Relaxed structures: SrAg2ZrTe4

In SrAg2ZrTe4, one Ag atom in 8 was replaced by Mg, Ca or Pb. All runs used one cell of 32 atoms, in which the atoms and the lattice relaxed.

Ca substituting for Ag in SrAg2ZrTe4 (Cmm2), 1 in 8, spin-polarized, relaxed in PBE:
32
Lattice="-8.9556 -5.5106 -0.3535 -8.9556 5.5106 -0.3535 -0.4033 -5.5106 -10.4618" pbc="T T T"
Zr -9.319 -5.211 -10.781
Sr -14.407 -4.288 -10.764
Zr -9.273 -1.245 -10.677
Te -7.008 -6.688 -10.633
Te -12.12 -1.815 -10.388
Te -17.9 -4.527 -9.344
Te -9.33 -3.556 -8.533
Ag -11.519 -5.524 -8.389
Ag -11.474 -0.013 -8.187
Ag -7.019 -5.164 -8.111
Ag -7.019 -0.965 -8.111
Te -4.708 -3.556 -7.69
Te -14.049 -4.527 -7.586
Te -10.874 -7.325 -6.188
Sr -8.587 1.223 -5.812
Te -7.031 -6.688 -5.589
Zr -4.766 -1.245 -5.546
Te -11.328 -1.135 -5.543
Zr -4.72 -5.211 -5.442
Sr -9.891 -4.26 -5.368
Te -7.524 -1.847 -5.194
Te -13.164 -4.769 -3.889
Te -4.78 -3.578 -3.172
Ag -15.802 -0.236 -3.207
Ag -11.295 0.429 -3.057
Ag -6.788 -0.236 -2.908
Ca -2.34 -1.643 -2.704
Te -8.855 1.933 -2.589
Te -9.427 -4.769 -2.226
Te -15.066 -1.847 -0.921
Te -11.262 -1.135 -0.572
Sr -3.745 1.25 -0.393
